Relaxed structures: AgSe3I

In AgSe3I, one Se atom in 24 (3-fold site) was replaced by S or Br. All runs used one cell of 40 atoms, in which the atoms and the lattice relaxed.

AgSe3I (Pmna), relaxed in HSE06:
{"group": "Pmna", "cell": {"a": 14.97, "b": 5.104, "c": 8.238}, "sites": [["Ag", "4g", 0.25, 0.2917, 0.25], ["I", "4e", 0.1667, 0, 0], ["Se", "4h", 0, 0.3908, 0.2441], ["Se", "8i", 0.1195, 0.3929, 0.6288]]}

AgSe3I (Pmna), relaxed in PBEsol:
{"group": "Pmna", "cell": {"a": 14.712, "b": 4.745, "c": 8.015}, "sites": [["Ag", "4g", 0.25, 0.3069, 0.25], ["I", "4e", 0.1616, 0, 0], ["Se", "4h", 0, 0.3962, 0.2288], ["Se", "8i", 0.1211, 0.3738, 0.6315]]}

AgSe3I (Pmna), relaxed in r2SCAN:
{"group": "Pmna", "cell": {"a": 14.995, "b": 4.878, "c": 8.265}, "sites": [["Ag", "4g", 0.25, 0.3037, 0.25], ["I", "4e", 0.1655, 0, 0], ["Se", "4h", 0, 0.3984, 0.2402], ["Se", "8i", 0.1198, 0.3808, 0.6279]]}

S substituting for Se (3-fold site) in AgSe3I (Pmna), 1 in 24, relaxed in HSE06:
40
Lattice="-0.0054 5.0931 8.2202 0.0095 -5.1128 8.2319 14.9344 -0.0222 0.0037" pbc="T T T"
I 2.494 -0.006 0.016
I 5.004 -0.028 4.119
I 9.961 -0.021 4.111
S 1.717 2.148 5.111
Se 1.793 -3.102 5.183
Se 13.153 -3.124 5.175
Se 13.171 1.994 5.157
Se 7.464 -2.026 6.126
Se 0.042 3.15 6.148
Se 7.446 3.077 6.113
Se 0.003 -1.998 6.227
Ag 3.734 -1.479 6.185
Ag 11.201 -1.516 6.17
Ag 3.693 3.558 6.171
Ag 11.201 3.582 6.162
Se 5.674 -3.123 7.179
Se 9.257 -3.131 7.166
Se 5.659 1.97 7.165
Se 9.241 1.977 7.155
I 12.461 -0.023 8.22
I 12.467 5.062 8.216
I 2.485 -0.074 8.293
Se 5.684 -2.027 9.301
Se 9.265 -2.037 9.288
Se 5.67 3.072 9.286
Se 9.25 3.069 9.278
Se 0.032 -3.115 10.243
Se 0.009 1.986 10.227
Ag 11.21 -3.659 10.271
Ag 3.741 -3.635 10.333
Se 7.475 -3.135 10.341
Ag 3.742 1.461 10.304
Ag 11.2 1.46 10.276
Se 7.462 1.967 10.327
Se 1.793 -1.99 11.318
Se 13.156 -2.035 11.263
Se 1.795 3.087 11.283
Se 13.152 3.067 11.276
I 9.963 -0.044 12.332
I 4.971 -0.043 12.364

S substituting for Se (3-fold site) in AgSe3I (Pmna), 1 in 24, relaxed in PBEsol:
40
Lattice="-0.0078 4.7396 7.9998 0.0094 -4.7447 8.003 14.6774 -0.0249 0.0015" pbc="T T T"
I 2.391 -0.001 0.008
I 4.986 -0.022 4.005
I 9.714 -0.021 4
Se 12.911 1.749 5.04
S 1.702 1.907 4.986
Se 1.789 -2.964 5.06
Se 12.909 -2.992 5.055
Se 7.336 -1.906 5.83
Se 7.318 2.848 5.824
Ag 11.012 -1.477 6.004
Ag 3.669 -1.436 6.027
Ag 3.592 3.195 5.991
Ag 11.013 3.256 6.001
Se 0.044 2.887 6.104
Se 0.009 -1.874 6.178
Se 9.118 -2.998 6.947
Se 5.537 1.75 6.944
Se 9.101 1.753 6.939
Se 5.553 -2.988 6.954
I 12.327 -0.018 7.997
I 12.328 4.71 7.995
I 2.365 -0.024 8.051
Se 9.113 2.947 9.05
Se 5.566 -1.786 9.06
Se 9.125 -1.796 9.052
Se 5.552 2.955 9.053
Se 0.021 -2.871 9.839
Se 0.011 1.881 9.83
Ag 3.676 -3.294 10.048
Ag 11.016 -3.326 9.983
Ag 3.681 1.438 10.034
Ag 11.01 1.433 9.995
Se 7.344 -2.882 10.178
Se 7.33 1.857 10.164
Se 12.904 -1.798 10.935
Se 12.905 2.948 10.949
Se 1.782 -1.756 10.971
Se 1.787 2.976 10.956
I 4.949 -0.032 12.041
I 9.72 -0.032 11.998

S substituting for Se (3-fold site) in AgSe3I (Pmna), 1 in 24, relaxed in r2SCAN:
40
Lattice="-0.0037 4.8691 8.2522 0.0067 -4.8759 8.2564 14.9608 -0.0145 0.0028" pbc="T T T"
I 5.02 -0.009 4.134
I 9.961 -0.011 4.13
S 1.726 1.977 5.115
Se 1.804 -3.009 5.193
Se 13.175 -3.028 5.189
Se 13.186 1.838 5.169
Se 7.477 -1.959 6.109
Se 7.465 2.916 6.105
Ag 3.74 -1.454 6.211
Ag 11.223 -1.493 6.198
Se 0.052 2.948 6.204
Ag 3.677 3.309 6.18
Ag 11.23 3.367 6.191
Se 0.007 -1.932 6.281
Se 5.679 -3.03 7.203
Se 9.275 -3.038 7.198
Se 5.67 1.833 7.199
Se 9.265 1.839 7.193
I 12.513 4.847 8.246
I 2.469 -0.016 8.293
I 12.504 -0.008 8.253
I 2.483 4.866 8.252
Se 5.687 -1.867 9.317
Se 9.28 -1.875 9.311
Se 5.679 3.005 9.312
Se 9.273 3.001 9.308
Se 0.022 -2.937 10.242
Se 0.012 1.945 10.237
Ag 11.225 -3.429 10.299
Ag 3.751 1.463 10.346
Ag 11.223 1.464 10.318
Ag 3.738 -3.404 10.353
Se 7.483 -2.948 10.406
Se 7.475 1.925 10.398
Se 13.169 -1.876 11.312
Se 1.804 3.025 11.334
Se 13.173 3.005 11.328
Se 1.794 -1.841 11.355
I 4.989 -0.033 12.413
I 9.966 -0.028 12.38

Br substituting for Se (3-fold site) in AgSe3I (Pmna), 1 in 24, spin-polarized, relaxed in HSE06:
40
Lattice="0.0018 5.1251 8.2724 0.0426 -5.2609 8.3505 14.9661 -0.0608 0.0397" pbc="T T T"
I 10.02 -0.143 4.123
I 4.921 0.011 4.183
Se 13.125 2.028 5.19
Se 1.813 -3.189 5.256
Se 13.202 -3.228 5.265
Br 1.662 2.004 5.723
Se 7.52 -2.132 6.248
Ag 3.821 -1.621 6.198
Ag 11.23 -1.59 6.236
Se 7.497 3.052 6.215
Ag 11.128 3.62 6.162
Se 14.988 -2.126 6.318
Ag 3.936 3.801 6.319
Se 14.716 3.156 6.433
Se 9.291 1.929 7.227
Se 5.731 -3.254 7.27
Se 9.323 -3.25 7.253
Se 5.69 1.97 7.263
I 12.473 -0.131 8.313
I 2.46 5.065 8.307
I 2.793 -0.207 8.448
Se 5.731 -2.217 9.421
Se 9.319 -2.215 9.406
Se 5.745 3.05 9.397
Se 9.335 3.005 9.362
Se 0.058 1.898 10.345
Se 7.529 -3.348 10.419
Se 14.984 -3.29 10.358
Ag 11.254 1.351 10.39
Se 7.534 1.919 10.409
Ag 3.682 -3.768 10.481
Ag 11.258 -3.82 10.451
Ag 3.845 1.456 10.498
Se 1.806 -1.97 10.977
Se 13.188 -2.172 11.395
Se 1.836 3.017 11.4
Se 13.228 2.956 11.401
I 5.07 -0.178 12.451
I 9.987 -0.115 12.461
I 12.449 -0.192 16.594

Br substituting for Se (3-fold site) in AgSe3I (Pmna), 1 in 24, spin-polarized, relaxed in PBEsol (doubtful):
40
Lattice="-0.0256 4.6892 8.0627 -0.0026 -4.7995 8.133 14.7137 -0.0338 -0.0252" pbc="T T T"
Se 1.783 -1.805 3.051
I 4.959 -0.058 4.037
I 9.745 -0.1 3.991
Se 1.769 -3.022 5.147
Se 12.932 -3.046 5.127
Se 12.917 1.774 5.121
Br 1.674 1.986 5.266
Se 7.358 -1.976 5.921
Se 7.341 2.734 5.896
Ag 11.002 -1.535 6.033
Ag 10.9 3.213 5.953
Ag 3.704 -1.523 6.069
Ag 3.834 3.438 6.131
Se -0.003 -1.92 6.273
Se 14.45 2.934 6.449
Se 5.569 -3.079 7.019
Se 9.145 -3.09 7.002
Se 9.12 1.639 7.003
Se 5.521 1.672 6.991
I 2.45 0.004 8.043
I 12.272 4.602 8.025
I 12.287 -0.114 8.069
I 2.324 4.659 8.085
Se 9.17 -1.933 9.141
Se 9.136 2.839 9.114
Se 5.559 2.87 9.111
Se 5.596 -1.933 9.155
Se 0.015 -2.859 9.957
Se 14.687 1.775 9.955
Ag 11.022 1.32 10.105
Ag 3.66 -3.377 10.206
Ag 11.08 -3.385 10.189
Se 7.38 -3.039 10.238
Ag 3.668 1.402 10.168
Se 7.335 1.769 10.222
Se 1.838 -1.633 10.683
Se 12.956 -1.85 11.103
Se 12.904 2.84 11.085
I 4.988 -0.154 12.061
I 9.666 -0.123 12.084

Br substituting for Se (3-fold site) in AgSe3I (Pmna), 1 in 24, spin-polarized, relaxed in r2SCAN:
40
Lattice="0.0128 4.8123 8.3119 0.0212 -5.0014 8.4287 14.9782 -0.0112 0.0312" pbc="T T T"
I 9.995 -0.092 4.171
I 4.932 0.019 4.219
Se 13.171 1.857 5.207
Se 1.8 -3.09 5.285
Se 13.194 -3.093 5.304
Br 1.74 1.794 5.581
Se 7.514 2.827 6.229
Ag 11.147 3.356 6.199
Se 7.502 -2.06 6.273
Ag 3.802 -1.601 6.251
Ag 11.212 -1.548 6.284
Ag 3.932 3.497 6.311
Se 14.983 -2.024 6.412
Se 14.788 2.931 6.468
Se 5.706 -3.164 7.336
Se 9.318 -3.148 7.317
Se 9.318 1.741 7.294
Se 5.696 1.769 7.313
I 2.458 4.772 8.313
I 12.489 4.767 8.291
I 12.482 -0.129 8.39
I 2.757 -0.123 8.46
Se 5.734 2.941 9.429
Se 9.347 2.9 9.417
Se 5.711 -2.06 9.485
Se 9.319 -2.046 9.469
Se 14.991 -3.042 10.406
Se 0.038 1.826 10.379
Ag 11.259 -3.572 10.538
Se 7.522 -3.158 10.524
Ag 11.252 1.329 10.493
Se 7.529 1.853 10.502
Ag 3.68 -3.534 10.564
Ag 3.844 1.434 10.589
Se 1.803 -1.772 11.067
Se 13.178 -1.985 11.501
Se 1.819 2.908 11.495
Se 13.212 2.876 11.499
I 5.073 -0.206 12.532
I 9.966 -0.152 12.552
